Au2InGaO4 (Pmma)

Au2InGaO4 was built from Cu2InGaO4 (Pmma; itself made from CuGaO2 by substitution) by replacing Cu by Au.

We optimised the atoms and lattice with plane-wave r2SCAN in our DFT code, keeping the symmetry. We then ran the hybrid HSE06 (our DFT code) on the result. For comparison we relaxed it with PBEsol (our DFT code).

Computing times, on virtual CPUs of a shared AMD EPYC server
Method | k-points | One run
r2SCAN (our DFT code) | 2×8×5 | 80 s on 1 CPU
PBEsol (our DFT code) | 2×8×5 | 43 s on 1 CPU
r2SCAN+D3(BJ)-ATM (our DFT code) | 2×8×5 | 52 s on 1 CPU
TASK (VASP) | 2×8×5 | not given
r2SCANh (VASP) | 1×4×3 | not given
HSE06 (our DFT code) | 1×4×3 | 75 s on 1 CPU
One run is the wall time to compute the 16-atom cell from scratch, at fixed geometry with those k-points, plus any analysis of its bands, orbitals and charges, which differs between methods.

For the thermal conductivity, force constants were fitted to randomly displaced supercells, with k-meshes of their own, for the phonons' Boltzmann equation with three-phonon, four-phonon and isotope scattering. The crystal is perfect, ordered and at its 0 K volume, and conduction and scattering by electrons are left out. With r2SCAN or PBEsol, half of about 90 measured crystals came within a fifth and nine in ten within a factor of 2, not counting the softest and most anharmonic, for which no value is given. A random alloy can conduct several times less than an ordered one, and tens of times less if its masses differ widely. A learned potential lacks long-range dipole forces, and is typically 10 to 25% from DFT.

data_Au2InGaO4
_symmetry_space_group_name_H-M 'Pmma'
_symmetry_Int_Tables_number 51
_cell_length_a 12.324
_cell_length_b 3.154
_cell_length_c 5.495
_cell_angle_alpha 90
_cell_angle_beta 90
_cell_angle_gamma 90
loop_
_atom_site_label
_atom_site_fract_x
_atom_site_fract_y
_atom_site_fract_z
O1 0.082 0.5 0.1487
O2 0.0824 0 0.6907
Au1 0.25 0 0.6822
Au2 0.25 0.5 0.1588
Ga1 0 0 0
In1 0 0.5 0.5

Property | r2SCAN | HSE06 | PBEsol
Band gap (eV) | 0.13 | 0.91 | 0.00
Formation energy (eV/atom) | −1.224 | n/a | −1.086
Volume per atom (Å³) | 13.35 | n/a | 13.26
Mean lattice thermal conductivity at 300 K (W/(m K)) | 12.3 | n/a | n/a

At 0 K, r2SCAN finds no imaginary vibration at the zone centre.